Pb3SnCd2S6 (P-3m1)

Pb3SnCd2S6 was built from Pb3SnHg2Te6 (P3m1; itself made from PbTe by substitution) by replacing Hg by Cd, then rearranging the Sn and Pb atoms into a pattern of space group P-3m1, then replacing Te by S.

VASP relaxed the cell in r2SCAN, with PBE PAW potentials (S, Cd, Sn_d, Pb_d), a 450 eV cutoff, Gaussian smearing of 0.1 eV. That geometry also served for the hybrid HSE06 (VASP).

Computing times, on virtual CPUs of a shared Intel Xeon server
Method | k-points | One run
r2SCAN (VASP) | 6×6×1 | not given
r2SCAN (GPAW) | 6×6×1 | 33 min on 8 CPUs
HSE06 (VASP) | 3×3×1 | not given
One run is the wall time to compute the 24-atom cell from scratch, at fixed geometry with those k-points, plus any analysis of its bands, orbitals and charges, which differs between methods.

Spin-orbit coupling is left out of the properties listed below, though the crystal holds Pb. The formation energy's elemental references include the S8 molecule.

data_Pb3SnCd2S6
_symmetry_space_group_name_H-M 'P-3m1'
_symmetry_Int_Tables_number 164
_cell_length_a 4.086
_cell_length_b 4.086
_cell_length_c 39.97
_cell_angle_alpha 90
_cell_angle_beta 90
_cell_angle_gamma 120
loop_
_atom_site_label
_atom_site_fract_x
_atom_site_fract_y
_atom_site_fract_z
Sn1 0.6667 0.3333 0.0421
Pb1 0.3333 0.6667 0.4555
S1 0.6667 0.3333 0.4104
S2 0.3333 0.6667 0.0844
S3 0.3333 0.6667 0.3372
S4 0.6667 0.3333 0.1579
S5 0 0 0.2476
S6 0 0 0
S7 0 0 0.5
Cd1 0 0 0.3738
Cd2 0 0 0.1215
Pb2 0.6667 0.3333 0.2921
Pb3 0.3333 0.6667 0.2032

At 0 K, the machine-learned potential MACE-MPA-0 finds no imaginary vibration at the zone centre.

Band gap (eV): r2SCAN gives 0.74, HSE06 gives 0.96
Formation energy (eV/atom): r2SCAN gives −0.626
Volume per atom (Å³): r2SCAN gives 24.08
Harmonic-mean hole mass (m_e): r2SCAN gives 1.75

In r2SCAN the gap is nearly direct; the valence edge is mainly S p and Sn s; the conduction edge is mainly Pb p and Cd s. PBEsol in the program VASP disagrees on the harmonic-mean hole mass, giving 0.77 m_e.